Relaxed structures: GeSi3O8

One point defect at a time was put into GeSi3O8: Si vacancy (site 2 of 2); O interstitial. The perfect cell has 48 atoms. Its lattice was held, and the atoms relaxed.

A neutral Si vacancy (site 2 of 2) in GeSi3O8 (P2/m), 48-atom cell, spin-polarized, relaxed in PBE (VASP):
{"group": "C2/m", "cell": {"a": 8.582, "b": 10.987, "c": 9.597, "beta": 116.26}, "sites": [["Ge", "4f", 0.25, 0.25, 0.5], ["Ge", "4i", 0.2464, 0, 0.4982], ["O", "4i", 0.0103, 0, 0.3356], ["O", "4i", 0.0194, 0.5, 0.3432], ["O", "4i", 0.227, 0.5, 0.149], ["O", "4i", 0.2372, 0, 0.1558], ["O", "8j", 0.0108, 0.2523, 0.3399], ["O", "8j", 0.0479, 0.3761, 0.9052], ["O", "8j", 0.0552, 0.1386, 0.8996], ["O", "8j", 0.1963, 0.1254, 0.6026], ["O", "8j", 0.2006, 0.3751, 0.6042], ["O", "8j", 0.2247, 0.248, 0.1511], ["Si", "2b", 0, 0.5, 0], ["Si", "4g", 0, 0.2442, 0], ["Si", "8j", 0.1276, 0.3779, 0.7584], ["Si", "8j", 0.1284, 0.1257, 0.7595]]}

A neutral O interstitial in GeSi3O8 (P2/m), 48-atom cell, relaxed in PBE (VASP):
49
Lattice="4.2908 5.4936 0.011 4.2908 -5.4936 0.011 4.2689 0 -8.5957" pbc="T T T"
O 7.709 -4.115 -7.763
O 7.699 -1.396 -7.819
O 7.699 1.388 -7.819
O 7.709 4.107 -7.763
O 5.493 -0.004 -7.406
O 9.823 -2.71 -7.326
O 9.846 -0.004 -7.3
O 9.823 2.703 -7.326
Si 6.327 -1.433 -6.63
Si 6.327 1.425 -6.63
Si 10.693 -1.363 -6.471
Si 10.693 1.355 -6.471
O 7.21 -0.004 -6.067
O 7.162 -2.724 -5.694
O 2.891 -0.004 -5.68
O 7.162 2.716 -5.694
O 5.098 -1.382 -5.259
O 5.098 1.375 -5.259
O 9.41 -1.354 -5.143
O 9.41 1.347 -5.143
O 7.043 -0.004 -4.684
Ge 8.55 -2.739 -4.279
Ge 4.324 -0.004 -4.288
Ge 8.55 2.731 -4.279
Ge 8.714 -0.004 -4.032
O 3.444 -1.373 -3.393
O 3.444 1.365 -3.393
O 7.887 -1.454 -3.123
O 7.887 1.446 -3.123
O 5.715 -2.729 -2.915
O 5.715 2.722 -2.915
O 1.458 -0.004 -2.847
O 5.652 -0.004 -2.848
Si 6.45 -1.385 -2.055
Si 6.45 1.378 -2.055
Si 2.174 -1.404 -2.046
Si 2.174 1.396 -2.046
O 2.945 -2.734 -1.209
O 2.994 -0.004 -1.25
O 7.238 -0.004 -1.208
O 2.945 2.726 -1.209
O 5.091 -4.112 -0.818
O 5.106 -1.382 -0.813
O 5.106 1.374 -0.813
O 5.091 4.104 -0.818
Si 4.261 -2.747 -0.011
Si 4.293 -0.004 -0.005
Si 8.531 -0.004 0.006
Si 4.261 2.74 -0.011
